Relaxed structures: Ti3Pd3GeSi2

In Ti3Pd3GeSi2, a fraction x of the Ti atoms was replaced by Zr. Every composition used one cell of 9 atoms with 3 of these sites, and the atoms and the lattice relaxed.

ZrTi2Pd3GeSi2 (Cm), relaxed in PBEsol (VASP):
{"group": "Cm", "cell": {"a": 13.859, "b": 4.177, "c": 5.918, "beta": 115.26}, "sites": [["Ge", "2a", 0.0014, 0.5, 0.505], ["Pd", "2a", 0.0042, 0, 0.7681], ["Pd", "2a", 0.165, 0.5, 0.417], ["Pd", "2a", 0.3305, 0, 0.0632], ["Si", "2a", 0.1657, 0, 0.1689], ["Si", "2a", 0.333, 0.5, 0.8284], ["Ti", "2a", 0.0001, 0.5, 0.0024], ["Ti", "2a", 0.1662, 0, 0.6645], ["Zr", "2a", 0.3339, 0.5, 0.3325]]}

Zr2TiPd3GeSi2 (Imm2), relaxed in PBEsol (VASP):
{"group": "Imm2", "cell": {"a": 4.228, "b": 12.694, "c": 5.988}, "sites": [["Ge", "2b", 0, 0.5, 0.994], ["Pd", "2a", 0, 0, 0.2303], ["Pd", "4d", 0, 0.3361, 0.2607], ["Si", "4d", 0, 0.1657, 0.002], ["Ti", "2b", 0, 0.5, 0.4989], ["Zr", "4d", 0, 0.1662, 0.5007]]}

Zr3Pd3GeSi2 (Imm2), relaxed in PBEsol (VASP):
{"group": "Imm2", "cell": {"a": 4.281, "b": 12.842, "c": 6.054}, "sites": [["Ge", "2b", 0, 0.5, 0.9994], ["Pd", "2a", 0, 0, 0.2426], ["Pd", "4d", 0, 0.3307, 0.2536], ["Si", "4d", 0, 0.167, 0.0004], ["Zr", "2b", 0, 0.5, 0.4972], ["Zr", "4d", 0, 0.1661, 0.5015]]}
